Relaxed structures: KLaFe2O6

One point defect at a time was put into KLaFe2O6: O vacancy (site 2 of 3); La vacancy; K-on-La antisite. The perfect cell has 40 atoms. Its lattice was held, and the atoms relaxed.

KLaFe2O6 (P4/mmm), spin-polarized, relaxed in r2SCAN+rVV10:
{"group": "P4/mmm", "cell": {"a": 3.83, "c": 7.621}, "sites": [["Fe", "2h", 0.5, 0.5, 0.2424], ["K", "1a", 0, 0, 0], ["La", "1b", 0, 0, 0.5], ["O", "1c", 0.5, 0.5, 0], ["O", "1d", 0.5, 0.5, 0.5], ["O", "4i", 0, 0.5, 0.267]]}

A neutral O vacancy (site 2 of 3) in KLaFe2O6 (P4/mmm), 40-atom cell, spin-polarized, relaxed in r2SCAN:
{"group": "Imm2", "cell": {"a": 7.687, "b": 7.687, "c": 15.298}, "sites": [["Fe", "4d", 0, 0.247, 0.627], ["Fe", "4d", 0, 0.2477, 0.1308], ["Fe", "4d", 0, 0.2534, 0.8693], ["Fe", "4d", 0, 0.2578, 0.3732], ["K", "4c", 0.2459, 0.5, 0.7472], ["K", "4c", 0.2491, 0, 0.7511], ["La", "4c", 0.2418, 0.5, 0.0047], ["La", "4c", 0.2422, 0, 0.0001], ["O", "2a", 0, 0, 0.1197], ["O", "2a", 0, 0, 0.6257], ["O", "2a", 0, 0, 0.8795], ["O", "2b", 0, 0.5, 0.1183], ["O", "2b", 0, 0.5, 0.4012], ["O", "2b", 0, 0.5, 0.6019], ["O", "2b", 0, 0.5, 0.8854], ["O", "4d", 0, 0.2014, 0.4922], ["O", "4d", 0, 0.2436, 0.9975], ["O", "4d", 0, 0.2463, 0.2551], ["O", "4d", 0, 0.2582, 0.7501], ["O", "8e", 0.2395, 0.2376, 0.3824], ["O", "8e", 0.2462, 0.2518, 0.6147]]}

A neutral O vacancy (site 2 of 3) in KLaFe2O6 (P4/mmm), 40-atom cell, spin-polarized, relaxed in PBEsol (doubtful):
{"group": "Imm2", "cell": {"a": 7.55, "b": 7.55, "c": 15.17}, "sites": [["Fe", "4d", 0, 0.236, 0.3707], ["Fe", "4d", 0, 0.2481, 0.8689], ["Fe", "4d", 0, 0.2514, 0.1301], ["Fe", "4d", 0, 0.2522, 0.6278], ["K", "4c", 0.2451, 0, 0.7476], ["K", "4c", 0.2474, 0.5, 0.75], ["La", "4c", 0.2415, 0.5, 0.0015], ["La", "4c", 0.242, 0, 0.0046], ["O", "2a", 0, 0, 0.1199], ["O", "2a", 0, 0, 0.392], ["O", "2a", 0, 0, 0.6063], ["O", "2a", 0, 0, 0.8857], ["O", "2b", 0, 0.5, 0.1197], ["O", "2b", 0, 0.5, 0.6226], ["O", "2b", 0, 0.5, 0.8801], ["O", "4d", 0, 0.2444, 0.749], ["O", "4d", 0, 0.2541, 0.2535], ["O", "4d", 0, 0.2556, 0.001], ["O", "4d", 0, 0.2856, 0.493], ["O", "8e", 0.2449, 0.2593, 0.382], ["O", "8e", 0.2495, 0.2486, 0.6167]]}

A neutral O vacancy (site 2 of 3) in KLaFe2O6 (P4/mmm), 40-atom cell, spin-polarized, relaxed in r2SCAN+rVV10:
{"group": "Imm2", "cell": {"a": 7.66, "b": 7.66, "c": 15.243}, "sites": [["Fe", "4d", 0, 0.2428, 0.873], ["Fe", "4d", 0, 0.2466, 0.3692], ["Fe", "4d", 0, 0.2524, 0.6308], ["Fe", "4d", 0, 0.2529, 0.127], ["K", "4c", 0.2457, 0, 0.2471], ["K", "4c", 0.2493, 0.5, 0.2512], ["La", "4c", 0.2417, 0, 0.5047], ["La", "4c", 0.2424, 0.5, 0.5], ["O", "2a", 0, 0, 0.1023], ["O", "2a", 0, 0, 0.385], ["O", "2a", 0, 0, 0.6187], ["O", "2a", 0, 0, 0.9004], ["O", "2b", 0, 0.5, 0.1258], ["O", "2b", 0, 0.5, 0.3793], ["O", "2b", 0, 0.5, 0.6198], ["O", "4d", 0, 0.242, 0.2499], ["O", "4d", 0, 0.2544, 0.7549], ["O", "4d", 0, 0.2561, 0.4978], ["O", "4d", 0, 0.2972, 0.9927], ["O", "8e", 0.2403, 0.2625, 0.8822], ["O", "8e", 0.2465, 0.2482, 0.1151]]}

A neutral La vacancy in KLaFe2O6 (P4/mmm), 40-atom cell, spin-polarized, relaxed in r2SCAN:
{"group": "I4/mmm", "cell": {"a": 7.687, "c": 15.298}, "sites": [["Fe", "16m", 0.2449, 0.2449, 0.1271], ["K", "4d", 0, 0.5, 0.25], ["K", "4e", 0, 0, 0.2494], ["La", "2b", 0, 0, 0.5], ["La", "4c", 0, 0.5, 0], ["O", "8f", 0.25, 0.25, 0.25], ["O", "8h", 0.2431, 0.2431, 0.5], ["O", "16n", 0, 0.2501, 0.3838], ["O", "16n", 0, 0.2585, 0.1207]]}

A neutral La vacancy in KLaFe2O6 (P4/mmm), 40-atom cell, spin-polarized, relaxed in PBEsol:
{"group": "I4/mmm", "cell": {"a": 7.55, "c": 15.17}, "sites": [["Fe", "16m", 0.2451, 0.2451, 0.1273], ["K", "4d", 0, 0.5, 0.25], ["K", "4e", 0, 0, 0.2496], ["La", "2b", 0, 0, 0.5], ["La", "4c", 0, 0.5, 0], ["O", "8f", 0.25, 0.25, 0.25], ["O", "8h", 0.2429, 0.2429, 0.5], ["O", "16n", 0, 0.2497, 0.3837], ["O", "16n", 0, 0.2581, 0.1206]]}

A neutral La vacancy in KLaFe2O6 (P4/mmm), 40-atom cell, spin-polarized, relaxed in r2SCAN+rVV10:
{"group": "I4/mmm", "cell": {"a": 7.66, "c": 15.243}, "sites": [["Fe", "16m", 0.2449, 0.2449, 0.1272], ["K", "4d", 0, 0.5, 0.25], ["K", "4e", 0, 0, 0.2495], ["La", "2b", 0, 0, 0.5], ["La", "4c", 0, 0.5, 0], ["O", "8f", 0.25, 0.25, 0.25], ["O", "8h", 0.2431, 0.2431, 0.5], ["O", "16n", 0, 0.25, 0.3835], ["O", "16n", 0, 0.2582, 0.1208]]}

A neutral K-on-La antisite in KLaFe2O6 (P4/mmm), 40-atom cell, spin-polarized, relaxed in r2SCAN:
{"group": "I4/mmm", "cell": {"a": 7.687, "c": 15.298}, "sites": [["Fe", "16m", 0.2475, 0.2475, 0.1282], ["K", "2a", 0, 0, 0], ["K", "4d", 0, 0.5, 0.25], ["K", "4e", 0, 0, 0.2493], ["La", "2b", 0, 0, 0.5], ["La", "4c", 0, 0.5, 0], ["O", "8f", 0.25, 0.25, 0.25], ["O", "8h", 0.2438, 0.2438, 0.5], ["O", "16n", 0, 0.2492, 0.3832], ["O", "16n", 0, 0.2584, 0.1202]]}

A neutral K-on-La antisite in KLaFe2O6 (P4/mmm), 40-atom cell, spin-polarized, relaxed in PBEsol:
{"group": "I4/mmm", "cell": {"a": 7.55, "c": 15.17}, "sites": [["Fe", "16m", 0.2476, 0.2476, 0.1285], ["K", "2a", 0, 0, 0], ["K", "4d", 0, 0.5, 0.25], ["K", "4e", 0, 0, 0.2494], ["La", "2b", 0, 0, 0.5], ["La", "4c", 0, 0.5, 0], ["O", "8f", 0.25, 0.25, 0.25], ["O", "8h", 0.2434, 0.2434, 0.5], ["O", "16n", 0, 0.249, 0.383], ["O", "16n", 0, 0.258, 0.1203]]}

A neutral K-on-La antisite in KLaFe2O6 (P4/mmm), 40-atom cell, spin-polarized, relaxed in r2SCAN+rVV10:
{"group": "I4/mmm", "cell": {"a": 7.66, "c": 15.243}, "sites": [["Fe", "16m", 0.2475, 0.2475, 0.1282], ["K", "2a", 0, 0, 0], ["K", "4d", 0, 0.5, 0.25], ["K", "4e", 0, 0, 0.2493], ["La", "2b", 0, 0, 0.5], ["La", "4c", 0, 0.5, 0], ["O", "8f", 0.25, 0.25, 0.25], ["O", "8h", 0.244, 0.244, 0.5], ["O", "16n", 0, 0.2492, 0.383], ["O", "16n", 0, 0.2582, 0.1204]]}
